Relaxed structures: SiSn

Biaxial strain was applied to SiSn in the (0001) plane. Positive strain is tensile. The atoms and the rest of the lattice relaxed, so that the only stress is the imposed one.

SiSn (P63mc), relaxed in r2SCAN+D3(BJ)+SOC (our DFT code):
{"group": "P6_3mc", "cell": {"a": 4.232, "c": 20.761}, "sites": [["Si", "2a", 0, 0, 0], ["Si", "2b", "1/3", "2/3", 0.1664], ["Si", "2b", "1/3", "2/3", 0.8326], ["Sn", "2a", 0, 0, 0.3744], ["Sn", "2b", "1/3", "2/3", 0.0417], ["Sn", "2b", "1/3", "2/3", 0.7079]]}

SiSn (P63mc), -0.5% biaxial strain in the (0001) plane, relaxed in HSE06 (our DFT code):
{"group": "P6_3mc", "cell": {"a": 4.225, "c": 20.863}, "sites": [["Si", "2a", 0, 0, 0.4998], ["Si", "2b", "1/3", "2/3", 0.1662], ["Si", "2b", "1/3", "2/3", 0.8325], ["Sn", "2a", 0, 0, 0.3746], ["Sn", "2b", "1/3", "2/3", 0.0418], ["Sn", "2b", "1/3", "2/3", 0.7081]]}

SiSn (P63mc), -0.5% biaxial strain in the (0001) plane, relaxed in PBEsol (our DFT code):
{"group": "P6_3mc", "cell": {"a": 4.217, "c": 20.811}, "sites": [["Si", "2a", 0, 0, 0.4998], ["Si", "2b", "1/3", "2/3", 0.1662], ["Si", "2b", "1/3", "2/3", 0.8325], ["Sn", "2a", 0, 0, 0.3746], ["Sn", "2b", "1/3", "2/3", 0.0418], ["Sn", "2b", "1/3", "2/3", 0.7081]]}

SiSn (P63mc), -0.5% biaxial strain in the (0001) plane, relaxed in r2SCAN (our DFT code):
{"group": "P6_3mc", "cell": {"a": 4.23, "c": 20.895}, "sites": [["Si", "2a", 0, 0, 0.4998], ["Si", "2b", "1/3", "2/3", 0.1662], ["Si", "2b", "1/3", "2/3", 0.8325], ["Sn", "2a", 0, 0, 0.3746], ["Sn", "2b", "1/3", "2/3", 0.0419], ["Sn", "2b", "1/3", "2/3", 0.7081]]}

SiSn (P63mc), -0.5% biaxial strain in the (0001) plane, relaxed in r2SCAN+D3(BJ)+SOC (our DFT code):
{"group": "P6_3mc", "cell": {"a": 4.211, "c": 20.803}, "sites": [["Si", "2a", 0, 0, 0.4998], ["Si", "2b", "1/3", "2/3", 0.1662], ["Si", "2b", "1/3", "2/3", 0.8325], ["Sn", "2a", 0, 0, 0.3746], ["Sn", "2b", "1/3", "2/3", 0.0419], ["Sn", "2b", "1/3", "2/3", 0.7081]]}

SiSn (P63mc), -0.5% biaxial strain in the (0001) plane, relaxed in LDA (CP2K):
{"group": "P6_3mc", "cell": {"a": 4.159, "c": 20.54}, "sites": [["Si", "2a", 0, 0, 0.4999], ["Si", "2b", "1/3", "2/3", 0.1663], ["Si", "2b", "1/3", "2/3", 0.8325], ["Sn", "2a", 0, 0, 0.3745], ["Sn", "2b", "1/3", "2/3", 0.0419], ["Sn", "2b", "1/3", "2/3", 0.7081]]}

SiSn (P63mc), -1% biaxial strain in the (0001) plane, relaxed in r2SCAN+D3(BJ)+SOC (our DFT code):
{"group": "P6_3mc", "cell": {"a": 4.19, "c": 20.847}, "sites": [["Si", "2a", 0, 0, 0.4996], ["Si", "2b", "1/3", "2/3", 0.166], ["Si", "2b", "1/3", "2/3", 0.8323], ["Sn", "2a", 0, 0, 0.3748], ["Sn", "2b", "1/3", "2/3", 0.042], ["Sn", "2b", "1/3", "2/3", 0.7083]]}

SiSn (P63mc), -1% biaxial strain in the (0001) plane, relaxed in LDA (CP2K):
{"group": "P6_3mc", "cell": {"a": 4.138, "c": 20.583}, "sites": [["Si", "2a", 0, 0, 0.4997], ["Si", "2b", "1/3", "2/3", 0.1661], ["Si", "2b", "1/3", "2/3", 0.8323], ["Sn", "2a", 0, 0, 0.3747], ["Sn", "2b", "1/3", "2/3", 0.042], ["Sn", "2b", "1/3", "2/3", 0.7083]]}

SiSn (P63mc), -1.5% biaxial strain in the (0001) plane, relaxed in HSE06 (our DFT code):
{"group": "P6_3mc", "cell": {"a": 4.182, "c": 20.952}, "sites": [["Si", "2a", 0, 0, 0.4994], ["Si", "2b", "1/3", "2/3", 0.1659], ["Si", "2b", "1/3", "2/3", 0.8322], ["Sn", "2a", 0, 0, 0.375], ["Sn", "2b", "1/3", "2/3", 0.0421], ["Sn", "2b", "1/3", "2/3", 0.7085]]}

SiSn (P63mc), -1.5% biaxial strain in the (0001) plane, relaxed in PBEsol (our DFT code):
{"group": "P6_3mc", "cell": {"a": 4.174, "c": 20.907}, "sites": [["Si", "2a", 0, 0, 0.4994], ["Si", "2b", "1/3", "2/3", 0.1658], ["Si", "2b", "1/3", "2/3", 0.8322], ["Sn", "2a", 0, 0, 0.375], ["Sn", "2b", "1/3", "2/3", 0.0422], ["Sn", "2b", "1/3", "2/3", 0.7085]]}

SiSn (P63mc), -1.5% biaxial strain in the (0001) plane, relaxed in r2SCAN (our DFT code):
{"group": "P6_3mc", "cell": {"a": 4.188, "c": 20.982}, "sites": [["Si", "2a", 0, 0, 0.4995], ["Si", "2b", "1/3", "2/3", 0.1659], ["Si", "2b", "1/3", "2/3", 0.8321], ["Sn", "2a", 0, 0, 0.375], ["Sn", "2b", "1/3", "2/3", 0.0422], ["Sn", "2b", "1/3", "2/3", 0.7085]]}

SiSn (P63mc), -1.5% biaxial strain in the (0001) plane, relaxed in r2SCAN+D3(BJ)+SOC (our DFT code):
{"group": "P6_3mc", "cell": {"a": 4.169, "c": 20.892}, "sites": [["Si", "2a", 0, 0, 0.4994], ["Si", "2b", "1/3", "2/3", 0.1658], ["Si", "2b", "1/3", "2/3", 0.8321], ["Sn", "2a", 0, 0, 0.375], ["Sn", "2b", "1/3", "2/3", 0.0422], ["Sn", "2b", "1/3", "2/3", 0.7085]]}

SiSn (P63mc), -1.5% biaxial strain in the (0001) plane, relaxed in LDA (CP2K):
{"group": "P6_3mc", "cell": {"a": 4.117, "c": 20.626}, "sites": [["Si", "2a", 0, 0, 0.4995], ["Si", "2b", "1/3", "2/3", 0.1659], ["Si", "2b", "1/3", "2/3", 0.8322], ["Sn", "2a", 0, 0, 0.3749], ["Sn", "2b", "1/3", "2/3", 0.0422], ["Sn", "2b", "1/3", "2/3", 0.7085]]}

SiSn (P63mc), -1.5% biaxial strain in the (0001) plane, other dimensions held, relaxed in HSE06 (our DFT code):
{"group": "P6_3mc", "cell": {"a": 4.182, "c": 20.821}, "sites": [["Si", "2a", 0, 0, 0.4996], ["Si", "2b", "1/3", "2/3", 0.166], ["Si", "2b", "1/3", "2/3", 0.8323], ["Sn", "2a", 0, 0, 0.3748], ["Sn", "2b", "1/3", "2/3", 0.042], ["Sn", "2b", "1/3", "2/3", "17/24"]]}

SiSn (P63mc), -1.5% biaxial strain in the (0001) plane, other dimensions held, relaxed in PBEsol (our DFT code):
{"group": "P6_3mc", "cell": {"a": 4.174, "c": 20.765}, "sites": [["Si", "2a", 0, 0, 0.4996], ["Si", "2b", "1/3", "2/3", 0.166], ["Si", "2b", "1/3", "2/3", 0.8323], ["Sn", "2a", 0, 0, 0.3748], ["Sn", "2b", "1/3", "2/3", 0.042], ["Sn", "2b", "1/3", "2/3", 0.7083]]}

SiSn (P63mc), -1.5% biaxial strain in the (0001) plane, other dimensions held, relaxed in r2SCAN (our DFT code):
{"group": "P6_3mc", "cell": {"a": 4.188, "c": 20.853}, "sites": [["Si", "2a", 0, 0, 0.4996], ["Si", "2b", "1/3", "2/3", 0.166], ["Si", "2b", "1/3", "2/3", 0.8323], ["Sn", "2a", 0, 0, 0.3748], ["Sn", "2b", "1/3", "2/3", 0.0421], ["Sn", "2b", "1/3", "2/3", 0.7083]]}

SiSn (P63mc), -1.5% biaxial strain in the (0001) plane, other dimensions held, relaxed in r2SCAN+D3(BJ)+SOC (our DFT code):
{"group": "P6_3mc", "cell": {"a": 4.169, "c": 20.761}, "sites": [["Si", "2a", 0, 0, 0.4996], ["Si", "2b", "1/3", "2/3", 0.166], ["Si", "2b", "1/3", "2/3", 0.8323], ["Sn", "2a", 0, 0, 0.3748], ["Sn", "2b", "1/3", "2/3", 0.0421], ["Sn", "2b", "1/3", "2/3", 0.7083]]}

SiSn (P63mc), -1.5% biaxial strain in the (0001) plane, other dimensions held, relaxed in LDA (CP2K):
{"group": "P6_3mc", "cell": {"a": 4.117, "c": 20.496}, "sites": [["Si", "2a", 0, 0, 0.4996], ["Si", "2b", "1/3", "2/3", 0.166], ["Si", "2b", "1/3", "2/3", 0.8323], ["Sn", "2a", 0, 0, 0.3748], ["Sn", "2b", "1/3", "2/3", 0.0421], ["Sn", "2b", "1/3", "2/3", 0.7083]]}
